Orthorhombic AlTaPt2 from first principles

AlTaPt2 was derived from MgTaPt2 (Pmm2) by replacing Mg by Al.

r2SCAN: meta-GGA DFT (our DFT code), gave the structure
PBEsol: plane-wave DFT (our DFT code), relaxed for itself

Computing times, on virtual CPUs of a shared AMD EPYC server
Method | k-points | One run
r2SCAN (our DFT code) | 14×8×8 | 67 s on 1 CPU
PBEsol (our DFT code) | 14×8×8 | 44 s on 1 CPU
MS2 (GPAW) | 14×8×8 | not given
r2SCAN-L (VASP) | 14×8×8 | not given
HSE06 (our DFT code) | 11×7×7 | 72 s on 4 CPUs
HISS+SOC (our DFT code) | 11×7×7 | 3.6 min on 12 CPUs
One run is the wall time to compute the 4-atom cell from scratch, at fixed geometry with those k-points, plus any analysis of its bands, orbitals and charges, which differs between methods.

A machine-learned potential finds that this structure, once disturbed, distorts and gains at least 7 meV per atom. The plasma energy is the unscreened one, from the bands' slopes on the Fermi surface, which was sampled on a fine grid of its own, and not on the k-mesh. It is not the plasmon's energy, which is shifted by transitions between bands. Among metals that have been measured, Drude fits to optical data mostly come within 10% of such values for simple and noble metals. They are up to about 40% lower for transition metals and their compounds, and lower still for strongly correlated ones. The mean over directions is a root mean square. Spin-orbit coupling can matter with Pt and Ta: in tests on metals with 5d elements, it lowered the plasma energy by 5% typically and 17% at most. The product ρλ of resistivity and mean free path follows from the Fermi surface alone, which was sampled on a fine grid of its own, and not on the k-mesh. It assumes one mean free path λ for all electrons, and gives neither ρ nor λ by itself. The smaller it is, the less resistivity a thin film's or wire's surfaces add. As a guide to real films it is rough: among metals that have been measured, fits to resistivity against thickness match it for some, and are larger for most, at times tenfold. The mean over directions is a harmonic one. Spin-orbit coupling can matter with Pt and Ta: in tests on W and Pt, it raised ρλ by 10 to 25%.

Orthorhombic, Pmm2 (No. 25), with a = 2.763 Å, b = 4.595 Å, c = 4.917 Å
Al 1a (0, 0, 0.994)
Ta 1b (0, 1/2, 0.403)
Pt 1c (1/2, 0, 0.539), 1d (1/2, 1/2, 0.915)

Property | r2SCAN | PBEsol
Formation energy (eV/atom) | −0.775 | −0.737
Volume per atom (Å³) | 15.61 | 15.40
Drude plasma energy (mean over directions), in eV | 4.55 | 4.47
Resistivity times mean free path, ρλ (mean over directions), in 10⁻¹⁶ Ω m² | 14.9 | 13.6

It has no band gap in r2SCAN, and the states at the Fermi level are mainly Ta d and Pt d. It has none in HSE06 or HISS+SOC either.

At 0 K, PBEsol finds it unstable against strain.